Relaxed structures: Cs4Pt2S2TeSe

In Cs4Pt2S2TeSe, every Cs atom was replaced by Na, K, Rb or Tl. Each began in the structure of Cs4Pt2S2TeSe, and the atoms and the lattice relaxed within its symmetry.

Cs4Pt2S2TeSe (Cm), relaxed in PBEsol:
{"group": "Cm", "cell": {"a": 8.577, "b": 10.631, "c": 7.593, "beta": 116.46}, "sites": [["Cs", "4b", 0.4867, 0.304, 0.99], ["Cs", "4b", 0.4926, 0.3114, 0.5018], ["Pt", "2a", 0.0287, 0.5, 0.7678], ["Pt", "2a", 0.0307, 0.5, 0.2607], ["S", "2a", 0.2147, 0.5, 0.608], ["S", "2a", 0.224, 0.5, 0.1113], ["Se", "2a", 0.318, 0, 0.909], ["Te", "2a", 0.3017, 0, 0.3979]]}

Cs4Pt2S2TeSe (Cm), relaxed in revPBE0+SOC:
{"group": "Cm", "cell": {"a": 8.901, "b": 10.963, "c": 7.666, "beta": 115.77}, "sites": [["Cs", "4b", 0.485, 0.3046, 0.9913], ["Cs", "4b", 0.4923, 0.3118, 0.5001], ["Pt", "2a", 0.0287, 0.5, 0.7678], ["Pt", "2a", 0.0295, 0.5, 0.2597], ["S", "2a", 0.2105, 0.5, 0.6055], ["S", "2a", 0.2184, 0.5, 0.1089], ["Se", "2a", 0.3256, 0, 0.9116], ["Te", "2a", 0.3091, 0, 0.4018]]}

Na4Pt2S2TeSe (Cm), unstable to distortion according to a learned potential, relaxed in r2SCAN:
{"group": "Cm", "cell": {"a": 8.745, "b": 9.13, "c": 7.273, "beta": 126.15}, "sites": [["Na", "4b", 0.071, 0.307, 0.533], ["Na", "4b", 0.0819, 0.2059, 0.0164], ["Pt", "2a", 0.1878, 0.5, 0.2444], ["Pt", "2a", 0.1943, 0, 0.751], ["S", "2a", 0.3769, 0, 0.1593], ["S", "2a", 0.3783, 0.5, 0.6503], ["Se", "2a", 0.0061, 0.5, 0.8249], ["Te", "2a", 0.0124, 0, 0.3094]]}

Na4Pt2S2TeSe (Cm), unstable to distortion according to a learned potential, relaxed in HSE06:
{"group": "Cm", "cell": {"a": 8.763, "b": 9.172, "c": 7.31, "beta": 126.45}, "sites": [["Na", "4b", 0.0703, 0.3084, 0.5323], ["Na", "4b", 0.0806, 0.2044, 0.0165], ["Pt", "2a", 0.1882, 0.5, 0.2441], ["Pt", "2a", 0.1951, 0, 0.7511], ["S", "2a", 0.3779, 0, 0.1572], ["S", "2a", 0.3794, 0.5, 0.6484], ["Se", "2a", 0.0065, 0.5, 0.8276], ["Te", "2a", 0.0127, 0, 0.3123]]}

K4Pt2S2TeSe (Cm), relaxed in r2SCAN:
{"group": "Cm", "cell": {"a": 8.32, "b": 9.767, "c": 7.47, "beta": 116.93}, "sites": [["K", "4b", 0.4877, 0.3008, 0.9895], ["K", "4b", 0.4929, 0.3075, 0.503], ["Pt", "2a", 0.0288, 0.5, 0.7674], ["Pt", "2a", 0.0297, 0.5, 0.2606], ["S", "2a", 0.2286, 0.5, 0.6149], ["S", "2a", 0.2369, 0.5, 0.1183], ["Se", "2a", 0.3045, 0, 0.9013], ["Te", "2a", 0.2868, 0, 0.3908]]}

K4Pt2S2TeSe (Cm), relaxed in HSE06:
{"group": "Cm", "cell": {"a": 8.347, "b": 9.852, "c": 7.461, "beta": 116.82}, "sites": [["K", "4b", 0.4861, 0.3019, 0.9899], ["K", "4b", 0.4918, 0.3084, 0.5015], ["Pt", "2a", 0.0296, 0.5, 0.7679], ["Pt", "2a", 0.0302, 0.5, 0.2606], ["S", "2a", 0.2274, 0.5, 0.6142], ["S", "2a", 0.2354, 0.5, 0.1177], ["Se", "2a", 0.3081, 0, 0.9027], ["Te", "2a", 0.29, 0, 0.3925]]}

Rb4Pt2S2TeSe (Cm), relaxed in r2SCAN:
{"group": "Cm", "cell": {"a": 8.537, "b": 10.23, "c": 7.538, "beta": 116.4}, "sites": [["Pt", "2a", 0.0278, 0.5, 0.7671], ["Pt", "2a", 0.029, 0.5, 0.2601], ["Rb", "4b", 0.4882, 0.3027, 0.9897], ["Rb", "4b", 0.4933, 0.3096, 0.5031], ["S", "2a", 0.2204, 0.5, 0.6107], ["S", "2a", 0.2291, 0.5, 0.1141], ["Se", "2a", 0.3118, 0, 0.9054], ["Te", "2a", 0.2952, 0, 0.395]]}

Rb4Pt2S2TeSe (Cm), relaxed in revPBE0+SOC:
{"group": "Cm", "cell": {"a": 8.665, "b": 10.438, "c": 7.571, "beta": 116.16}, "sites": [["Pt", "2a", 0.0291, 0.5, 0.7679], ["Pt", "2a", 0.0297, 0.5, 0.26], ["Rb", "4b", 0.4858, 0.3035, 0.9907], ["Rb", "4b", 0.4918, 0.3101, 0.5006], ["S", "2a", 0.2182, 0.5, 0.6094], ["S", "2a", 0.2258, 0.5, 0.1128], ["Se", "2a", 0.3179, 0, 0.9077], ["Te", "2a", 0.3005, 0, 0.3978]]}

Rb4Pt2S2TeSe (Cm), relaxed in HSE06:
{"group": "Cm", "cell": {"a": 8.556, "b": 10.293, "c": 7.53, "beta": 116.33}, "sites": [["Pt", "2a", 0.0286, 0.5, 0.7676], ["Pt", "2a", 0.0294, 0.5, 0.2601], ["Rb", "4b", 0.487, 0.3036, 0.9902], ["Rb", "4b", 0.4922, 0.3103, 0.5016], ["S", "2a", 0.2194, 0.5, 0.6101], ["S", "2a", 0.2277, 0.5, 0.1136], ["Se", "2a", 0.315, 0, 0.9066], ["Te", "2a", 0.2979, 0, 0.3965]]}

Tl4Pt2S2TeSe (Cm), relaxed in r2SCAN:
{"group": "Cm", "cell": {"a": 8.444, "b": 9.591, "c": 7.383, "beta": 116.03}, "sites": [["Pt", "2a", 0.0316, 0.5, 0.7676], ["Pt", "2a", 0.032, 0.5, 0.2612], ["S", "2a", 0.2258, 0.5, 0.6112], ["S", "2a", 0.2378, 0.5, 0.1183], ["Se", "2a", 0.3116, 0, 0.9048], ["Te", "2a", 0.2906, 0, 0.392], ["Tl", "4b", 0.4837, 0.2986, 0.9859], ["Tl", "4b", 0.4898, 0.3065, 0.5056]]}

Tl4Pt2S2TeSe (Cm), relaxed in HSE06:
{"group": "Cm", "cell": {"a": 8.463, "b": 9.654, "c": 7.391, "beta": 116.0}, "sites": [["Pt", "2a", 0.0332, 0.5, 0.7688], ["Pt", "2a", 0.0335, 0.5, 0.2618], ["S", "2a", 0.2254, 0.5, 0.6111], ["S", "2a", 0.237, 0.5, 0.1179], ["Se", "2a", 0.3158, 0, 0.9069], ["Te", "2a", 0.2949, 0, 0.3945], ["Tl", "4b", 0.4814, 0.2996, 0.9857], ["Tl", "4b", 0.4869, 0.308, 0.503]]}

Tl4Pt2S2TeSe (Cm), held on the lattice of Cs4Pt2S2TeSe, relaxed in PBEsol:
{"group": "Cm", "cell": {"a": 8.577, "b": 10.631, "c": 7.593, "beta": 116.46}, "sites": [["Pt", "2a", 0.0368, 0.5, 0.2713], ["Pt", "2a", 0.0403, 0.5, 0.777], ["S", "2a", 0.221, 0.5, 0.6153], ["S", "2a", 0.2386, 0.5, 0.131], ["Se", "2a", 0.3255, 0, 0.9179], ["Te", "2a", 0.3076, 0, 0.4105], ["Tl", "4b", 0.0223, 0.2476, 0.9805], ["Tl", "4b", 0.431, 0.3195, 0.4771]]}

Tl4Pt2S2TeSe (Cm), held on the lattice of Cs4Pt2S2TeSe, relaxed in r2SCAN:
{"group": "Cm", "cell": {"a": 8.764, "b": 10.806, "c": 7.634, "beta": 116.04}, "sites": [["Pt", "2a", 0.0348, 0.5, 0.2677], ["Pt", "2a", 0.0402, 0.5, 0.7737], ["S", "2a", 0.219, 0.5, 0.6096], ["S", "2a", 0.2372, 0.5, 0.129], ["Se", "2a", 0.3274, 0, 0.9136], ["Te", "2a", 0.312, 0, 0.4109], ["Tl", "4b", 0.0194, 0.2524, 0.9874], ["Tl", "4b", 0.4335, 0.3228, 0.4794]]}

Tl4Pt2S2TeSe (Cm), held on the lattice of Cs4Pt2S2TeSe, relaxed in HSE06:
{"group": "Cm", "cell": {"a": 8.783, "b": 10.826, "c": 7.624, "beta": 115.96}, "sites": [["Pt", "2a", 0.0348, 0.5, 0.2658], ["Pt", "2a", 0.0415, 0.5, 0.7728], ["S", "2a", 0.2177, 0.5, 0.6063], ["S", "2a", 0.2356, 0.5, 0.1273], ["Se", "2a", 0.3305, 0, 0.9124], ["Te", "2a", 0.3152, 0, 0.4114], ["Tl", "4b", 0.0207, 0.254, 0.9911], ["Tl", "4b", 0.4299, 0.3249, 0.48]]}
